Relaxed structures: Si5C4Ge

In Si5C4Ge, every Si atom was replaced by Sn or Pb. Each began in the structure of Si5C4Ge, and the atoms and the lattice relaxed within its symmetry.

Si5C4Ge (R3m), unstable to distortion according to a learned potential, relaxed in rev-vdW-DF2 (VASP):
{"group": "R3m", "cell": {"a": 3.059, "c": 46.959}, "sites": [["C", "3a", 0, 0, 0.219], ["C", "3a", 0, 0, 0.3806], ["C", "3a", 0, 0, 0.6062], ["C", "3a", 0, 0, 0.9934], ["Ge", "3a", 0, 0, 0.8184], ["Si", "3a", 0, 0, 0.0337], ["Si", "3a", 0, 0, 0.2592], ["Si", "3a", 0, 0, 0.4211], ["Si", "3a", 0, 0, 0.6464], ["Si", "3a", 0, 0, 0.8719]]}
